Relaxed structures: HfCl4

One point defect at a time was put into HfCl4: Cl vacancy (2-fold site); Cl vacancy (1-fold site); Hf vacancy. The perfect cell has 30 atoms. Its lattice was held, and the atoms relaxed.

HfCl4 (P-1), relaxed in PBE+D3(BJ) (VASP):
{"group": "P-1", "cell": {"a": 6.175, "b": 6.306, "c": 7.388, "alpha": 90.0, "beta": 90.0, "gamma": 108.52}, "sites": [["Cl", "2i", 0.0047, 0.2721, 0.6084], ["Cl", "2i", 0.0199, 0.2451, 0.1369], ["Cl", "2i", 0.48, 0.7547, 0.1368], ["Cl", "2i", 0.4954, 0.728, 0.6083], ["Hf", "2i", 0.25, 0.4999, 0.3366]]}

A neutral Cl vacancy (2-fold site) in HfCl4 (P-1), 30-atom cell, spin-polarized, relaxed in PBE+D3(BJ) (VASP):
29
Lattice="-1.9331 7.3877 5.8646 -6.3063 -7.3877 0.0307 4.3732 -7.3877 5.8339" pbc="T T T"
Cl -5.144 -6.042 0.749
Hf -3.509 -4.683 1.655
Cl -2.429 1.053 2.821
Cl 0.755 -4.568 2.901
Cl -2.508 -2.714 2.944
Cl -2.452 -6.265 2.958
Cl 0.541 -1.079 3.002
Hf 1.706 -2.547 4.34
Hf -4.539 -2.544 4.37
Cl -3.431 -8.448 5.691
Cl 2.919 -8.353 5.661
Cl -3.654 -4.561 5.731
Cl -3.51 -0.957 5.697
Cl 2.63 -4.529 5.776
Cl -6.536 -3.052 5.759
Cl -0.239 -2.927 5.845
Cl -0.183 -10.18 5.939
Cl -3.625 2.936 5.86
Cl -0.452 -6.409 6.035
Cl -0.399 0.898 5.95
Hf -5.569 -4.967 7.29
Hf 0.722 -4.896 7.325
Cl -4.335 -6.394 8.622
Cl -4.623 -2.932 8.692
Cl 1.674 -2.877 8.708
Cl -1.471 -8.69 8.764
Cl -1.192 -4.503 8.859
Cl -1.411 -1.016 8.893
Hf -0.23 -2.461 10.255

A neutral Cl vacancy (1-fold site) in HfCl4 (P-1), 30-atom cell, spin-polarized, relaxed in PBE+D3(BJ) (VASP):
29
Lattice="-1.9331 7.3877 5.8646 -6.3063 -7.3877 0.0307 4.3732 -7.3877 5.8339" pbc="T T T"
Hf -3.465 -4.354 1.862
Cl -2.637 -6.327 2.712
Cl -2.481 1.021 2.822
Cl -5.651 -4.539 2.933
Cl 0.743 -4.507 2.955
Cl 0.653 -0.983 3.002
Cl -2.39 -2.605 3.107
Hf -4.62 -2.577 4.354
Hf 1.754 -2.5 4.353
Cl -3.377 -8.431 5.732
Cl 2.795 -8.394 5.727
Cl -0.289 -10.475 5.849
Cl -3.659 -4.573 5.786
Cl 2.689 -4.521 5.806
Cl -3.634 -1.037 5.83
Cl -0.415 -6.373 5.93
Cl -6.558 -2.94 5.92
Cl -0.181 -2.877 5.873
Cl -3.673 2.927 5.883
Cl -0.474 0.944 5.985
Hf -5.602 -4.929 7.295
Hf 0.741 -4.91 7.286
Cl -4.424 -6.395 8.654
Cl 1.691 -2.882 8.733
Cl -1.341 -8.469 8.79
Cl -1.184 -4.539 8.798
Cl -4.579 -2.949 8.756
Cl -1.479 -1.088 8.96
Hf -0.215 -2.542 10.237

A neutral Hf vacancy in HfCl4 (P-1), 30-atom cell, relaxed in PBE+D3(BJ) (VASP):
29
Lattice="-1.9331 7.3877 5.8646 -6.3063 -7.3877 0.0307 4.3732 -7.3877 5.8339" pbc="T T T"
Hf -3.743 -4.75 1.46
Cl -2.877 -2.582 2.734
Cl -2.525 -6.172 2.819
Cl 0.718 -4.349 2.781
Cl -2.455 1.112 2.821
Cl -5.672 -4.312 2.887
Cl 0.547 -0.912 3.002
Hf 1.66 -2.461 4.305
Cl -4.644 -2.424 4.349
Cl -3.682 -0.986 5.482
Cl -0.334 -10.229 5.735
Cl -3.475 -8.419 5.728
Cl 2.78 -8.368 5.703
Cl 2.614 -4.485 5.739
Cl -0.28 -2.908 5.794
Cl -6.394 -2.783 5.804
Cl -3.7 3.017 5.851
Cl -0.409 -6.439 6.01
Cl -6.76 1.085 5.991
Cl -0.443 1.073 5.955
Cl -3.494 -4.763 6.068
Hf -5.432 -4.964 7.348
Hf 0.717 -4.869 7.267
Cl 1.649 -2.819 8.681
Cl -1.201 -4.478 8.79
Cl -4.604 -2.888 8.751
Cl -1.46 -0.964 8.811
Cl -4.572 -6.476 8.859
Hf -0.294 -2.427 10.167
